Relaxed structures: Cu3SbS4

In Cu3SbS4, one Cu atom in 12 (site 2 of 2) was replaced by Zr, Rh or Hf. All runs used one cell of 32 atoms, in which the atoms and the lattice relaxed.

Zr substituting for Cu (site 2 of 2) in Cu3SbS4 (Pmn21), 1 in 12, relaxed in r2SCAN:
32
Lattice="0.062 6.6786 6.6212 -0.0953 -6.4154 6.3427 7.4532 0.2238 6.4667" pbc="T T T"
S 1.767 -1.979 5.34
S 3.594 1.476 5.345
Cu 1.766 -4.185 6.018
S 1.631 4.473 6.038
Sb 3.652 -0.82 6.434
Cu 0.118 -1.078 6.618
Cu 1.886 2.324 6.644
S 1.673 -4.391 8.337
S 5.508 2.365 8.634
S 7.311 -0.894 8.667
S 5.331 -3.845 8.852
S 0.215 -1.402 8.976
S 2.061 2.528 8.977
S 3.887 5.708 8.975
Cu 3.539 -5.186 9.382
Sb 0.01 1.23 9.369
S 3.629 -0.792 9.682
Cu 5.683 4.441 9.674
Cu 1.92 4.725 9.662
Sb 7.319 1.251 9.815
Cu 5.621 -1.861 9.904
Cu 3.837 1.474 9.898
Zr 2.16 -2.58 10.061
S 7.358 -5.073 11.788
S 5.616 4.69 11.961
S 5.774 -1.895 12.194
S 3.896 1.689 12.157
Cu 5.465 -4.126 12.627
Sb 3.742 -0.667 12.847
Cu 7.229 5.98 12.993
S 7.402 1.374 13.227
Cu 5.605 2.797 13.185

Zr substituting for Cu (site 2 of 2) in Cu3SbS4 (Pmn21), 1 in 12, relaxed in PBEsol:
32
Lattice="0.1378 6.6852 6.5363 -0.0984 -6.4042 6.2427 7.3344 0.2786 6.4152" pbc="T T T"
S 1.716 -1.987 5.252
S 3.573 1.455 5.311
S 1.622 4.397 5.867
Cu 1.733 -4.155 5.964
Sb 3.581 -0.847 6.408
Cu 1.853 2.294 6.535
Cu 0.119 -1.083 6.555
S 1.657 -4.396 8.234
S 5.462 2.482 8.537
S 7.185 -0.847 8.588
S 5.138 -3.746 8.76
S 0.388 -1.434 8.826
S 2.03 2.585 8.816
S 3.917 5.719 8.878
Cu 3.474 -5.244 9.28
Cu 5.742 4.522 9.543
Cu 1.967 4.749 9.522
S 3.597 -0.599 9.616
Cu 5.483 -1.795 9.782
Sb 7.206 1.305 9.774
Cu 3.807 1.619 9.767
Zr 2.384 -2.62 9.891
S 7.243 -5.022 11.717
S 5.636 4.753 11.803
S 5.697 -1.858 12.046
S 3.934 1.824 11.99
Cu 5.366 -4.061 12.485
Sb 3.664 -0.576 12.613
Cu 7.21 6.022 12.869
S 7.27 1.404 13.077
Cu 5.577 2.9 13.051
Sb 7.379 1.464 15.691

Rh substituting for Cu (site 2 of 2) in Cu3SbS4 (Pmn21), 1 in 12, relaxed in r2SCAN:
32
Lattice="0.0898 6.609 6.382 0.0034 -6.5211 6.2896 7.5648 0.0933 6.3913" pbc="T T T"
S 1.903 -2.131 5.289
S 3.819 1.181 5.383
S 0.077 -5.411 5.599
S 1.753 4.24 5.565
Cu 1.88 -4.198 6.303
Cu 0.157 -1.071 6.328
Cu 1.95 2.114 6.359
Sb 3.786 -1.038 6.459
S 1.989 -4.173 8.555
S 0.091 -1.284 8.551
S 7.494 -1.135 8.621
S 2.041 2.289 8.638
S 5.584 2.25 8.684
S 3.865 5.594 8.668
Cu 3.759 -5.387 9.37
Cu 5.687 4.447 9.417
Cu 2.005 4.479 9.381
Rh 1.885 -2.138 9.6
Sb 7.577 1.136 9.569
Cu 5.746 -2.119 9.723
Cu 3.791 1.316 9.737
S 3.775 -0.97 9.833
S 5.802 4.527 11.712
S 5.946 -2.225 12.01
S 3.925 1.505 12.015
S 7.576 1.201 12.067
Sb 3.885 -0.931 12.444
Cu 5.665 -4.4 12.68
Cu 7.573 5.604 12.733
Cu 5.835 2.496 12.766
S 5.665 2.502 15.032
Sb 7.602 1.242 15.905

Rh substituting for Cu (site 2 of 2) in Cu3SbS4 (Pmn21), 1 in 12, relaxed in PBEsol:
32
Lattice="0.0858 6.5505 6.3179 0.0058 -6.4685 6.2317 7.5072 0.0866 6.3292" pbc="T T T"
Sb 0.052 1.039 3.15
S 1.861 -2.121 5.24
S 3.787 1.195 5.336
S 1.697 4.182 5.488
S 0.079 -5.372 5.59
Cu 1.88 -4.177 6.215
Cu 0.134 -1.066 6.26
Cu 1.93 2.087 6.298
Sb 3.742 -1.026 6.433
S 2.052 -4.113 8.441
S 0.075 -1.305 8.464
S 7.441 -1.165 8.53
S 2.055 2.283 8.548
S 5.535 2.233 8.595
S 3.835 5.545 8.624
Cu 3.751 -5.345 9.296
Cu 1.981 4.441 9.294
Cu 5.638 4.393 9.338
Rh 1.869 -2.133 9.485
Cu 5.705 -2.1 9.618
Cu 3.768 1.294 9.625
S 3.755 -0.966 9.717
S 5.757 4.481 11.602
S 5.9 -2.226 11.878
S 3.907 1.504 11.873
S 7.507 1.18 12.004
Sb 3.831 -0.936 12.337
Cu 5.626 -4.369 12.562
Cu 5.783 2.474 12.64
Cu 7.504 5.548 12.608
S 5.593 2.489 14.88
Sb 7.543 1.219 15.749
